Relaxed structures: GeSi7

Shear strain was applied to GeSi7 between [1-100] and [0001]. The strain is the decrease of the right angle between them, in hundredths of a radian. Indices refer to the conventional cell of the ordered crystal (R3). On the cubic axes of the simpler crystal in which Si and Ge aren't told apart, [0001] is of the type <111> and [1-100] is of the type <211>. Only the atoms relaxed in the strained cells.

GeSi7 (R3), relaxed in PBEsol (GPAW):
{"group": "R3", "cell": {"a": 9.41, "c": 5.751}, "sites": [["Ge", "3a", 0, 0, 0.2936], ["Si", "3a", 0, 0, 0.7118], ["Si", "9b", 0.0276, 0.2637, 0.7667], ["Si", "9b", 0.0971, 0.7008, 0.8981]]}

GeSi7 (R3), +1.12% shear strain between [1-100] and [0001], relaxed in PBEsol (GPAW):
8
Lattice="2.7271 1.9324 -4.705 -5.4221 1.8867 0 2.7271 1.9324 4.705" pbc="T T T"
Si -0.502 2.504 -3.757
Si 2.956 3.276 -2.352
Si -3.489 3.242 -1.375
Si 0.011 1.658 0
Ge 0.021 4.063 0
Si 3.52 2.52 1.437
Si -2.977 2.486 2.32
Si 0.589 3.258 3.727

GeSi7 (R3), +2.25% shear strain between [1-100] and [0001], relaxed in PBEsol (GPAW):
8
Lattice="2.738 1.9477 -4.705 -5.4113 1.856 0 2.738 1.9477 4.705" pbc="T T T"
Si -0.492 2.504 -3.76
Si 2.97 3.294 -2.351
Si -3.47 3.224 -1.379
Si 0.022 1.657 0
Ge 0.043 4.062 0.001
Si 3.532 2.537 1.442
Si -2.958 2.468 2.319
Si 0.611 3.257 3.73

GeSi7 (R3), +3.38% shear strain between [1-100] and [0001], relaxed in PBEsol (GPAW):
8
Lattice="2.7488 1.9631 -4.705 -5.4004 1.8253 0 2.7488 1.9631 4.705" pbc="T T T"
Si -0.481 2.505 -3.763
Si 2.983 3.313 -2.351
Si -3.449 3.207 -1.384
Si 0.034 1.657 0
Ge 0.064 4.063 0.001
Si 3.544 2.554 1.446
Si -2.939 2.451 2.318
Si 0.633 3.256 3.732
